Mg3CO (Cmme)

The starting structure is that of Cd3As2 (Pn-3m), with As replaced by equal parts of C and O and Cd replaced by Mg in one ordered arrangement.

VASP relaxed the cell in PBE, with PBE PAW potentials (C, O, Mg), a 520 eV cutoff, Gaussian smearing of 0.1 eV. A copy was also relaxed with the machine-learned potential MACE-MPA-0.

Computing times, on virtual CPUs of a shared server
Method | k-points | One run
PBE (VASP) | 6×6×6 | 1.8 min on 1 CPU
MACE-MPA-0 | n/a | under 1 s on 1 CPU
One run is the wall time to compute the 10-atom cell from scratch, at fixed geometry with those k-points, plus any analysis of its bands, orbitals and charges, which differs between methods.

A machine-learned potential finds that this structure, once disturbed, distorts and gains at least 324 meV per atom. The density of states is a broadened average over interpolated bands, and can be 20% or more from the value at the Fermi level itself. The orbitals' densities at the program's own Fermi level add up to more than the PBE density of states. Two such values in three are over 10% too low, and some by half. The formation energy's elemental references include diamond-cubic C. A review of the runs doubts the density of states, as the average over energy may be centred away from the program's own Fermi level. A review of the runs doubts the density of states, as the average over energy may be far from the value at the Fermi level itself, and can even change the other way.

The crystal is orthorhombic (Cmme). Its primitive cell in extended XYZ format, in Å:
10
Lattice="3.752 -3.6527 0 3.752 3.6527 0 0 0 5.1736" pbc="T T T"
C 1.876 -1.826 2.587
C 1.876 1.826 2.587
O 0 0 0
O 3.752 0 0
Mg 3.752 1.826 3.519
Mg 1.876 0 1.299
Mg 3.752 -1.826 1.655
Mg 5.628 0 3.874
Mg 1.876 0 3.874
Mg 5.628 0 1.299

Property | PBE | MACE-MPA-0
Formation energy (eV/atom) | −0.444 | −0.557
Volume per atom (Å³) | 14.18 | 14.02
Bulk modulus (GPa) | n/a | 78
Density of states at E_F (states/eV per atom) | 0.07 | n/a

It has no band gap in PBE, and the states at the Fermi level are mainly C p.

At 0 K, MACE-MPA-0 finds it unstable, with imaginary vibration at the zone centre (down to 69i cm⁻¹).